Relaxed structures: K3B2Ta2NbO12

One point defect at a time was put into K3B2Ta2NbO12: O vacancy (site 4 of 7); B interstitial. The perfect cell has 40 atoms. Its lattice was held, and the atoms relaxed.

K3B2Ta2NbO12 (Amm2), relaxed in PBEsol (VASP):
{"group": "Amm2", "cell": {"a": 3.902, "b": 15.272, "c": 8.814}, "sites": [["B", "4d", 0, 0.1669, 0.5], ["K", "2b", 0.5, 0, 0.4059], ["K", "4e", 0.5, 0.2007, 0.7973], ["Nb", "2a", 0, 0, 0.7542], ["O", "2a", 0, 0, 0.1801], ["O", "2b", 0.5, 0, 0.7348], ["O", "4d", 0, 0.089, 0.9103], ["O", "4d", 0, 0.0944, 0.5914], ["O", "4d", 0, 0.1577, 0.345], ["O", "4d", 0, 0.2491, 0.5628], ["O", "4e", 0.5, 0.132, 0.1316], ["Ta", "4d", 0, 0.1234, 0.1241]]}

A neutral O vacancy (site 4 of 7) in K3B2Ta2NbO12 (Amm2), 40-atom cell, spin-polarized, relaxed in PBEsol (VASP):
{"group": "Amm2", "cell": {"a": 7.804, "b": 15.272, "c": 8.814}, "sites": [["B", "8f", 0.2582, 0.1657, 0.5015], ["K", "2a", 0, 0, 0.4003], ["K", "2b", 0.5, 0, 0.3967], ["K", "4d", 0, 0.2051, 0.8058], ["K", "4e", 0.5, 0.2043, 0.7974], ["Nb", "4c", 0.2422, 0, 0.7545], ["O", "2a", 0, 0, 0.7212], ["O", "4c", 0.2446, 0, 0.1786], ["O", "4d", 0, 0.1341, 0.1212], ["O", "4e", 0.5, 0.1301, 0.1386], ["O", "8f", 0.2416, 0.1562, 0.3469], ["O", "8f", 0.2567, 0.2482, 0.5643], ["O", "8f", 0.2586, 0.0888, 0.9094], ["O", "8f", 0.2754, 0.0933, 0.5927], ["Ta", "8f", 0.2503, 0.1236, 0.124]]}

A neutral B interstitial in K3B2Ta2NbO12 (Amm2), 40-atom cell, relaxed in PBEsol (VASP):
41
Lattice="0 0 7.8043 8.8139 0 0 -4.407 7.6359 0" pbc="T T T"
O -1.346 5.208 0.033
O 0.834 6.153 0.026
Ta 1.074 1.878 0.108
O 3.028 2.422 0.266
O 1.534 0.012 0.392
K 3.719 0.115 1.846
K 6.79 2.935 1.848
K 2.785 4.763 1.754
O 6.654 0.036 1.875
O 5.384 5.353 1.903
O 0.889 2.553 2.169
B 0.579 3.687 2.936
B -0.111 5.202 3.285
O 0.684 6.26 3.616
O -2.746 7.459 3.589
O -1.413 5.122 3.699
O 5.346 1.459 3.774
Nb 2.245 7.57 3.821
O 3.098 2.133 3.929
B 4.426 2.44 3.947
Ta 5.459 5.605 3.858
O 3.599 6.175 3.877
O -0.685 1.247 4.038
O 4.868 3.733 4.122
Ta 1.182 1.555 4.161
O 0.841 3.555 4.28
K -1.734 3.089 5.817
O -3.128 5.792 5.819
K -0.744 7.371 5.792
O 2.042 7.558 5.778
K 2.671 4.584 5.863
O 1.365 1.563 6.025
O 0.578 3.795 7.598
O 4.911 3.811 7.565
Nb 6.642 0.001 7.717
O 5.183 1.452 7.734
O 3.662 6.316 7.674
O -0.772 1.403 7.765
B 4.375 2.56 7.776
B 0.02 5.053 7.782
Ta -3.305 5.755 7.79
